Monoclinic Cu2ZnGeTeS3 from first principles

This crystal was built from Cu2ZnGeTe4 (I-42m) by replacing 75% of the Te by S in an ordered pattern.

Method
Structure relaxed by r2SCAN in a DFT program. Relaxed separately: the hybrid HSE06 and PBEsol.

Computing times, on virtual CPUs of a shared Intel Xeon server
Method | k-points | One run
r2SCAN | 9×9×9 | 3.4 min on 4 CPUs
PBEsol | 9×9×9 | 4.8 min on 2 CPUs
r2SCAN+SOC | 9×9×9 | 5.6 min on 6 CPUs
HISS | 9×9×9 | 2.7 min on 16 CPUs
HSE06 | 9×9×9 | 2.3 min on 16 CPUs
One run is the wall time to compute the 8-atom cell from scratch, at fixed geometry with those k-points, plus any analysis of its bands, orbitals and charges, which differs between methods.

Spin-orbit coupling is left out of the properties listed below, though the crystal holds Te. The formation energy's elemental references include the S8 molecule.

Properties
Property | Method and value
Band gap (eV) | r2SCAN gives 0.43, HSE06 gives 1.21, PBEsol gives 0.08
Formation energy (eV/atom) | r2SCAN gives −0.454, HSE06 gives −0.480, PBEsol gives −0.371
Volume per atom (Å³) | r2SCAN gives 20.46, HSE06 gives 20.82, PBEsol gives 20.04
Harmonic-mean electron mass (m_e) | r2SCAN gives 0.127
Harmonic-mean hole mass (m_e) | r2SCAN gives 0.30

In r2SCAN the gap is direct; the valence edge is mainly Cu d, S p and Te p. The hybrid HISS in a DFT program disagrees on the band gap, giving 1.54 eV.

Stability
At 0 K, r2SCAN finds no imaginary vibration at the zone centre. Its r2SCAN energy of mixing from Cu2ZnGeTe4 and Cu2ZnGeS4 in the I-42m structure is +38 meV/atom.

Structure
The crystal is monoclinic (Cm). Its primitive cell in extended XYZ format, in Å:
8
Lattice="-2.6851 2.7298 5.4926 2.7298 -2.6851 5.4926 2.73 2.73 -5.47" pbc="T T T"
Cu 2.587 0.205 2.879
Cu 0.205 2.587 2.879
Zn 0.078 0.078 -0.114
Ge 2.674 2.674 -0.038
S 4.043 1.441 -1.407
S 1.393 1.393 1.325
S 1.441 4.043 -1.407
Te 1.385 1.385 6.981